Relaxed structures: CaMg2

The outermost plane of Ca on both faces of a (10-10) film of CaMg2 was replaced by Sr, Y or Ba. The film has 24 atoms in its cell. They relaxed, at the in-plane lattice that an earlier step gave it.

A (10-10) film of CaMg2, about 11 Å thick, relaxed in PBEsol (VASP):
24
Lattice="6.2288 0 0 0 9.8627 0 0 0 22.0194" pbc="T T F"
Mg 3.114 2.466 6.472
Ca 0 0.594 6.645
Ca 0 4.338 6.645
Mg 1.525 7.397 7.471
Mg 4.704 7.397 7.471
Mg 3.114 4.939 8.325
Mg 3.114 9.855 8.325
Mg 1.526 2.466 9.207
Mg 4.702 2.466 9.207
Ca 0 5.539 10.141
Ca 0 9.255 10.141
Mg 3.114 7.397 10.178
Mg 0 2.466 11.841
Ca 3.114 0.608 11.879
Ca 3.114 4.323 11.879
Mg 1.588 7.397 12.812
Mg 4.641 7.397 12.812
Mg 0 0.008 13.695
Mg 0 4.923 13.695
Mg 1.589 2.466 14.548
Mg 4.639 2.466 14.548
Ca 3.114 5.525 15.374
Ca 3.114 9.269 15.374
Mg 0 7.397 15.548

A (10-10) film of CaMg2, about 11 Å thick, relaxed in PBE (SIESTA):
24
Lattice="6.2288 0 0 0 9.8627 0 0 0 22.0194" pbc="T T F"
Mg 3.114 2.466 6.409
Ca 0 0.618 6.631
Ca 0 4.313 6.631
Mg 1.531 7.397 7.411
Mg 4.698 7.397 7.411
Mg 3.114 4.939 8.296
Mg 3.114 9.855 8.296
Mg 1.532 2.466 9.204
Mg 4.697 2.466 9.204
Ca 0 5.537 10.125
Ca 0 9.257 10.125
Mg 3.114 7.397 10.168
Ca 3.114 0.605 11.895
Mg 0 2.466 11.852
Ca 3.114 4.326 11.895
Mg 1.583 7.397 12.815
Mg 4.646 7.397 12.815
Mg 0 0.008 13.724
Mg 0 4.924 13.724
Mg 1.583 2.466 14.608
Mg 4.646 2.466 14.608
Ca 3.114 5.549 15.388
Ca 3.114 9.245 15.388
Mg 0 7.397 15.611

A (10-10) film of CaMg2, about 11 Å thick, with Sr for the outermost Ca, relaxed in PBEsol (VASP):
24
Lattice="6.2288 0 0 0 9.8627 0 0 0 22.0757" pbc="T T F"
Sr 0 0.494 6.356
Mg 3.114 2.466 6.423
Sr 0 4.437 6.356
Mg 1.543 7.397 7.539
Mg 4.686 7.397 7.539
Mg 3.114 4.933 8.364
Mg 3.114 9.861 8.364
Mg 1.526 2.466 9.192
Mg 4.703 2.466 9.192
Ca 0 5.533 10.147
Ca 0 9.261 10.147
Mg 3.114 7.397 10.234
Mg 0 2.466 11.842
Ca 3.114 0.602 11.928
Ca 3.114 4.33 11.928
Mg 1.588 7.397 12.884
Mg 4.64 7.397 12.884
Mg 0 0.002 13.711
Mg 0 4.93 13.711
Mg 1.571 2.466 14.537
Mg 4.658 2.466 14.537
Sr 3.114 5.425 15.72
Mg 0 7.397 15.653
Sr 3.114 9.369 15.72

A (10-10) film of CaMg2, about 11 Å thick, with Sr for the outermost Ca, relaxed in PBE (SIESTA):
24
Lattice="6.2288 0 0 0 9.8627 0 0 0 22.0757" pbc="T T F"
Mg 3.114 2.466 6.325
Sr 0 0.518 6.355
Sr 0 4.413 6.355
Mg 1.551 7.397 7.488
Mg 4.677 7.397 7.488
Mg 3.114 -0.001 8.336
Mg 3.114 4.932 8.336
Mg 1.536 2.466 9.182
Mg 4.693 2.466 9.182
Ca 0 5.529 10.128
Ca 0 9.265 10.128
Mg 3.114 7.397 10.23
Mg 0 2.466 11.845
Ca 3.114 0.598 11.948
Ca 3.114 4.334 11.948
Mg 1.579 7.397 12.894
Mg 4.65 7.397 12.894
Mg 0 0.001 13.74
Mg 0 4.931 13.74
Mg 1.563 2.466 14.587
Mg 4.666 2.466 14.587
Sr 3.114 5.449 15.72
Sr 3.114 9.345 15.72
Mg 0 7.397 15.751

A (10-10) film of CaMg2, about 11 Å thick, with Y for the outermost Ca, relaxed in PBEsol (VASP):
24
Lattice="6.2288 0 0 0 9.8627 0 0 0 22.0757" pbc="T T F"
Mg 3.114 2.466 6.482
Y 0 0.746 6.879
Y 0 4.185 6.879
Mg 1.492 7.397 7.425
Mg 4.737 7.397 7.425
Mg 3.114 4.94 8.292
Mg 3.114 9.854 8.292
Mg 1.523 2.466 9.255
Mg 4.706 2.466 9.255
Ca 0 5.546 10.176
Mg 3.114 7.397 10.151
Ca 0 9.248 10.176
Ca 3.114 0.614 11.9
Mg 0 2.466 11.925
Ca 3.114 4.317 11.9
Mg 1.592 7.397 12.821
Mg 4.637 7.397 12.821
Mg 0 0.009 13.784
Mg 0 4.923 13.784
Mg 1.622 2.466 14.65
Mg 4.606 2.466 14.65
Y 3.114 5.677 15.197
Y 3.114 9.117 15.197
Mg 0 7.397 15.593

A (10-10) film of CaMg2, about 11 Å thick, with Y for the outermost Ca, relaxed in PBE (SIESTA):
24
Lattice="6.2288 0 0 0 9.8627 0 0 0 22.0757" pbc="T T F"
Mg 3.114 2.466 6.426
Y 0 0.75 6.825
Y 0 4.181 6.825
Mg 1.5 7.397 7.359
Mg 4.729 7.397 7.359
Mg 3.114 4.939 8.274
Mg 3.114 9.856 8.274
Mg 1.525 2.466 9.249
Mg 4.704 2.466 9.249
Mg 3.114 7.397 10.136
Ca 0 5.541 10.156
Ca 0 9.253 10.156
Ca 3.114 0.61 11.919
Mg 0 2.466 11.939
Ca 3.114 4.322 11.919
Mg 1.589 7.397 12.827
Mg 4.64 7.397 12.827
Mg 0 0.007 13.802
Mg 0 4.924 13.802
Mg 1.614 2.466 14.716
Mg 4.615 2.466 14.716
Y 3.114 5.682 15.251
Y 3.114 9.112 15.251
Mg 0 7.397 15.649

A (10-10) film of CaMg2, about 11 Å thick, with Ba for the outermost Ca, relaxed in PBEsol (VASP):
24
Lattice="6.2288 0 0 0 9.8627 0 0 0 22.0757" pbc="T T F"
Ba 0 0.428 6.126
Ba 0 4.503 6.126
Mg 3.114 2.466 6.422
Mg 1.548 7.397 7.565
Mg 4.68 7.397 7.565
Mg 3.114 -0.001 8.367
Mg 3.114 4.932 8.367
Mg 1.519 2.466 9.161
Mg 4.71 2.466 9.161
Ca 0 5.532 10.144
Ca 0 9.262 10.144
Mg 3.114 7.397 10.253
Mg 0 2.466 11.823
Ca 3.114 0.6 11.931
Ca 3.114 4.331 11.931
Mg 1.595 7.397 12.915
Mg 4.633 7.397 12.915
Mg 0 0.001 13.709
Mg 0 4.93 13.709
Mg 1.566 2.466 14.511
Mg 4.663 2.466 14.511
Mg 0 7.397 15.654
Ba 3.114 5.36 15.95
Ba 3.114 9.434 15.95

A (10-10) film of CaMg2, about 11 Å thick, with Ba for the outermost Ca, relaxed in PBE (SIESTA):
24
Lattice="6.2288 0 0 0 9.8627 0 0 0 22.0757" pbc="T T F"
Ba 0 0.447 6.16
Ba 0 4.485 6.16
Mg 3.114 2.466 6.319
Mg 1.555 7.397 7.542
Mg 4.674 7.397 7.542
Mg 3.114 0.001 8.341
Mg 3.114 4.931 8.341
Mg 1.525 2.466 9.136
Mg 4.704 2.466 9.136
Ca 0 5.529 10.137
Ca 0 9.265 10.137
Mg 3.114 7.397 10.253
Mg 0 2.466 11.822
Ca 3.114 0.598 11.939
Ca 3.114 4.334 11.939
Mg 1.59 7.397 12.94
Mg 4.639 7.397 12.94
Mg 0 -0.001 13.734
Mg 0 4.932 13.734
Mg 1.56 2.466 14.534
Mg 4.669 2.466 14.534
Mg 0 7.397 15.757
Ba 3.114 5.378 15.916
Ba 3.114 9.416 15.916
